Relaxed structures: TaNb3N4

In TaNb3N4, one Nb atom in 9 (site 2 of 3) was replaced by Mo, W or Bi. All runs used one cell of 24 atoms, in which the atoms and the lattice relaxed.

TaNb3N4 (Amm2), relaxed in r2SCAN+SOC:
{"group": "Amm2", "cell": {"a": 2.947, "b": 5.758, "c": 10.217}, "sites": [["N", "4d", 0, 0.2489, 0.4179], ["N", "4e", 0.5, 0.2474, 0.6654], ["Nb", "2a", 0, 0, 0.0834], ["Nb", "2b", 0.5, 0, 0.3331], ["Nb", "2b", 0.5, 0, 0.8341], ["Ta", "2a", 0, 0, 0.5827]]}

TaNb3N4 (Amm2), relaxed in HSE06:
{"group": "Amm2", "cell": {"a": 2.94, "b": 5.729, "c": 10.137}, "sites": [["N", "4d", 0, 0.2493, 0.4177], ["N", "4e", 0.5, 0.2484, 0.6657], ["Nb", "2a", 0, 0, 0.0833], ["Nb", "2b", 0.5, 0, 0.3329], ["Nb", "2b", 0.5, 0, 0.8342], ["Ta", "2a", 0, 0, 0.5827]]}

TaNb3N4 (Amm2), relaxed in r2SCAN50:
{"group": "Amm2", "cell": {"a": 2.923, "b": 5.698, "c": 10.066}, "sites": [["N", "4d", 0, 0.2493, 0.4177], ["N", "4e", 0.5, 0.2486, 0.6658], ["Nb", "2a", 0, 0, 0.0832], ["Nb", "2b", 0.5, 0, 0.3329], ["Nb", "2b", 0.5, 0, 0.8342], ["Ta", "2a", 0, 0, 0.5826]]}

Mo substituting for Nb (site 2 of 3) in TaNb3N4 (Amm2), 1 in 9, relaxed in r2SCAN:
24
Lattice="2.9425 5.7421 0 2.9428 -2.8712 -5.0964 -2.9428 2.8712 -5.0964" pbc="T T T"
Mo 0 0 -9.346
N 1.467 1.443 -8.509
N 1.476 4.299 -8.509
Nb 1.467 -0.001 -6.808
Nb -1.477 2.872 -6.779
Nb 1.471 2.871 -6.781
Nb 4.42 2.87 -6.779
Nb 1.475 5.743 -6.808
N 2.94 -1.439 -5.928
N -0.002 1.43 -5.935
N 2.941 1.421 -5.932
N 0.002 4.321 -5.932
N 2.945 4.313 -5.935
N 0.003 7.181 -5.928
Ta 0 0 -4.256
Ta 2.943 -0.007 -4.254
Ta 0 5.749 -4.254
Nb -0.011 2.872 -4.244
Nb 2.954 2.87 -4.244
N 1.479 -1.428 -3.408
N 1.475 1.418 -3.413
N 1.468 4.324 -3.413
N 1.463 7.17 -3.408
Nb 1.471 2.871 -1.704

Mo substituting for Nb (site 2 of 3) in TaNb3N4 (Amm2), 1 in 9, relaxed in PBEsol:
24
Lattice="2.9262 5.7063 0 2.9266 -2.8533 -5.0681 -2.9266 2.8533 -5.0681" pbc="T T T"
Mo 0 0 -9.293
N 1.457 1.431 -8.46
N 1.469 4.276 -8.46
Nb 1.458 -0.002 -6.771
Nb 1.468 5.708 -6.771
Nb -1.468 2.854 -6.741
Nb 1.463 2.853 -6.745
Nb 4.394 2.852 -6.741
N 2.924 -1.432 -5.895
N -0.001 1.422 -5.904
N 2.924 1.414 -5.902
N 0.003 4.292 -5.902
N 2.927 4.284 -5.904
N 0.003 7.138 -5.895
Ta 0 0 -4.231
Ta 2.927 -0.005 -4.23
Nb -0.011 2.854 -4.221
Nb 2.937 2.853 -4.221
Ta -0.001 5.711 -4.23
N 1.472 -1.423 -3.388
N 1.467 1.412 -3.391
N 1.459 4.294 -3.391
N 1.454 7.129 -3.388
Nb 1.463 2.853 -1.696

Mo substituting for Nb (site 2 of 3) in TaNb3N4 (Amm2), 1 in 9, relaxed in r2SCAN+SOC:
24
Lattice="2.9408 5.7417 0 2.9415 -2.8712 -5.0976 -2.9415 2.8712 -5.0976" pbc="T T T"
Mo 0 0 -9.348
N 1.466 1.443 -8.511
N 1.475 4.298 -8.511
Nb 1.466 -0.001 -6.81
Nb -1.477 2.872 -6.781
Nb 1.47 2.871 -6.783
Nb 4.418 2.87 -6.781
Nb 1.474 5.743 -6.81
N 2.938 -1.439 -5.929
N -0.002 1.43 -5.936
N 2.94 1.421 -5.933
N 0.001 4.321 -5.933
N 2.943 4.312 -5.936
N 0.003 7.181 -5.929
Ta 0 0 -4.257
Ta 2.941 -0.007 -4.255
Ta -0.001 5.749 -4.255
Nb -0.011 2.872 -4.245
Nb 2.952 2.87 -4.245
N 1.478 -1.428 -3.409
N 1.474 1.418 -3.414
N 1.467 4.324 -3.414
N 1.463 7.17 -3.409
Nb 1.47 2.871 -1.705

W substituting for Nb (site 2 of 3) in TaNb3N4 (Amm2), 1 in 9, relaxed in r2SCAN:
24
Lattice="2.9417 5.7456 0 2.9421 -2.873 -5.096 -2.9421 2.873 -5.096" pbc="T T T"
W 0 0 -9.345
N 1.452 1.433 -8.516
N 1.489 4.312 -8.516
Nb 1.464 -0.002 -6.803
Nb -1.472 2.874 -6.779
Nb 1.471 2.873 -6.783
Nb 4.413 2.872 -6.779
Nb 1.478 5.747 -6.803
N 2.939 -1.45 -5.913
N 0 1.429 -5.934
N 2.939 1.423 -5.934
N 0.003 4.322 -5.934
N 2.942 4.316 -5.934
N 0.003 7.195 -5.913
Ta 0 0 -4.256
Ta 2.942 0.001 -4.254
Ta 0 5.745 -4.254
Nb -0.008 2.872 -4.247
Nb 2.95 2.874 -4.247
N 1.491 -1.439 -3.416
N 1.473 1.419 -3.41
N 1.469 4.326 -3.41
N 1.45 7.184 -3.416
Nb 1.471 2.873 -1.702

W substituting for Nb (site 2 of 3) in TaNb3N4 (Amm2), 1 in 9, relaxed in PBEsol:
24
Lattice="2.9258 5.7104 0 2.9263 -2.8555 -5.0687 -2.9263 2.8555 -5.0687" pbc="T T T"
W 0 0 -9.294
N 1.445 1.423 -8.468
N 1.481 4.288 -8.468
Nb 1.457 -0.002 -6.766
Nb 1.469 5.712 -6.766
Nb -1.463 2.856 -6.743
Nb 1.463 2.855 -6.748
Nb 4.389 2.855 -6.743
N 2.924 -1.44 -5.884
N 0 1.422 -5.904
N 2.922 1.417 -5.905
N 0.003 4.294 -5.905
N 2.926 4.289 -5.904
N 0.002 7.151 -5.884
Ta 0 0 -4.231
Ta 2.927 0.002 -4.231
Nb -0.007 2.854 -4.225
Nb 2.933 2.856 -4.225
Ta -0.001 5.708 -4.231
N 1.483 -1.431 -3.395
N 1.465 1.414 -3.389
N 1.461 4.296 -3.389
N 1.443 7.142 -3.395
Nb 1.463 2.855 -1.694

W substituting for Nb (site 2 of 3) in TaNb3N4 (Amm2), 1 in 9, relaxed in r2SCAN+SOC:
24
Lattice="2.9398 5.7449 0 2.9406 -2.8729 -5.0974 -2.9406 2.8729 -5.0974" pbc="T T T"
W 0 0 -9.347
N 1.452 1.433 -8.518
N 1.488 4.311 -8.518
Nb 1.463 -0.002 -6.805
Nb -1.471 2.873 -6.781
Nb 1.47 2.872 -6.785
Nb 4.411 2.872 -6.781
Nb 1.476 5.747 -6.805
N 2.938 -1.449 -5.915
N 0 1.429 -5.935
N 2.937 1.423 -5.935
N 0.002 4.322 -5.935
N 2.94 4.316 -5.935
N 0.002 7.194 -5.915
Ta 0 0 -4.257
Ta 2.94 0 -4.256
Ta -0.001 5.745 -4.256
Nb -0.008 2.872 -4.248
Nb 2.948 2.873 -4.248
N 1.49 -1.438 -3.417
N 1.472 1.419 -3.411
N 1.467 4.326 -3.411
N 1.45 7.183 -3.417
Nb 1.47 2.872 -1.703

Bi substituting for Nb (site 2 of 3) in TaNb3N4 (Amm2), 1 in 9, relaxed in r2SCAN:
24
Lattice="2.9727 5.8702 0 2.9707 -2.9341 -5.1361 -2.9707 2.9341 -5.1361" pbc="T T T"
Bi 0 0 -9.41
N 1.578 1.622 -8.502
N 1.394 4.248 -8.502
Nb 1.5 0.016 -6.857
Nb 1.473 5.854 -6.857
Nb 1.486 2.935 -6.833
N 2.963 -1.284 -6.085
N 0.01 7.154 -6.085
N 0.004 1.463 -5.978
N 2.975 1.471 -5.979
N -0.002 4.399 -5.979
N 2.969 4.407 -5.978
Ta 0 0 -4.283
Ta 2.957 0.036 -4.28
Nb 0.012 2.931 -4.284
Nb 2.961 2.939 -4.284
Ta 0.016 5.834 -4.28
N 1.395 -1.294 -3.383
N 1.479 1.469 -3.444
N 1.493 4.401 -3.444
N 1.577 7.164 -3.383
Nb 1.466 0.015 -1.706
Nb 1.486 2.935 -1.744
Nb 1.506 5.856 -1.706

Bi substituting for Nb (site 2 of 3) in TaNb3N4 (Amm2), 1 in 9, relaxed in PBEsol:
24
Lattice="2.9566 5.8282 0 2.9547 -2.9131 -5.1102 -2.9547 2.9131 -5.1102" pbc="T T T"
Bi 0 0 -9.364
N 1.574 1.606 -8.455
N 1.382 4.222 -8.455
Nb 1.488 0.015 -6.825
Nb 1.478 2.914 -6.795
Nb 1.469 5.813 -6.825
N 2.947 -1.283 -6.063
N 0.009 7.111 -6.063
N 2.958 1.459 -5.952
N -0.001 4.369 -5.952
N 0.005 1.455 -5.948
N 2.952 4.373 -5.948
Ta 0 0 -4.261
Ta 2.94 0.032 -4.258
Nb 0.009 2.911 -4.264
Nb 2.947 2.917 -4.264
Ta 0.017 5.796 -4.258
N 1.384 -1.293 -3.359
N 1.472 1.46 -3.425
N 1.484 4.368 -3.425
N 1.573 7.121 -3.359
Nb 1.459 0.016 -1.694
Nb 1.478 2.914 -1.739
Nb 1.497 5.813 -1.694

Bi substituting for Nb (site 2 of 3) in TaNb3N4 (Amm2), 1 in 9, relaxed in r2SCAN+SOC:
24
Lattice="2.9726 5.8715 0 2.9704 -2.9347 -5.1354 -2.9704 2.9347 -5.1354" pbc="T T T"
Bi 0 0 -9.409
N 1.584 1.627 -8.498
N 1.388 4.245 -8.498
Nb 1.501 0.017 -6.859
Nb 1.472 5.855 -6.859
Nb 1.486 2.936 -6.83
N 2.962 -1.279 -6.089
N 0.011 7.15 -6.089
N 0.003 1.464 -5.977
N 2.975 1.471 -5.977
N -0.003 4.4 -5.977
N 2.969 4.408 -5.977
Ta 0 0 -4.284
Ta 2.956 0.035 -4.279
Nb 0.01 2.932 -4.282
Nb 2.963 2.939 -4.282
Ta 0.016 5.837 -4.279
N 1.39 -1.289 -3.38
N 1.479 1.47 -3.444
N 1.493 4.402 -3.444
N 1.582 7.161 -3.38
Nb 1.463 0.015 -1.705
Nb 1.486 2.936 -1.746
Nb 1.509 5.856 -1.705

Bi substituting for Nb (site 2 of 3) in TaNb3N4 (Amm2), 1 in 9, relaxed in HSE06:
24
Lattice="2.957 5.8344 0 2.9551 -2.9162 -5.1064 -2.9551 2.9162 -5.1064" pbc="T T T"
Bi 0 0 -9.356
N 1.57 1.607 -8.451
N 1.387 4.227 -8.451
Nb 1.492 0.014 -6.819
Nb 1.478 2.917 -6.793
Nb 1.465 5.82 -6.819
N 2.948 -1.282 -6.053
N 0.009 7.117 -6.053
N 0.005 1.457 -5.947
N 2.958 1.464 -5.949
N -0.001 4.37 -5.949
N 2.952 4.377 -5.947
Ta 0 0 -4.258
Ta 2.941 0.034 -4.255
Nb 0.012 2.914 -4.258
Nb 2.945 2.92 -4.258
Ta 0.016 5.801 -4.255
N 1.387 -1.294 -3.36
N 1.47 1.464 -3.419
N 1.487 4.37 -3.419
N 1.57 7.129 -3.36
Nb 1.459 0.013 -1.695
Nb 1.478 2.917 -1.734
Nb 1.498 5.821 -1.695

Bi substituting for Nb (site 2 of 3) in TaNb3N4 (Amm2), 1 in 9, relaxed in r2SCAN50:
24
Lattice="2.9347 5.8063 0 2.9335 -2.9025 -5.0644 -2.9335 2.9025 -5.0644" pbc="T T T"
Bi 0 0 -9.28
N 1.551 1.6 -8.385
N 1.383 4.206 -8.385
Nb 1.483 0.014 -6.765
Nb 1.452 5.792 -6.765
Nb 1.467 2.903 -6.739
N 2.926 -1.275 -5.995
N 0.009 7.081 -5.995
N 0.003 1.45 -5.901
N 2.936 1.46 -5.901
N -0.001 4.346 -5.901
N 2.932 4.356 -5.901
Ta 0 0 -4.223
Ta 2.92 0.033 -4.221
Nb 0.011 2.901 -4.219
Nb 2.924 2.905 -4.219
Ta 0.014 5.773 -4.221
N 1.456 1.459 -3.388
N 1.479 4.348 -3.388
N 1.381 -1.288 -3.338
N 1.554 7.095 -3.338
Nb 1.446 0.012 -1.683
Nb 1.467 2.903 -1.714
Nb 1.489 5.794 -1.683
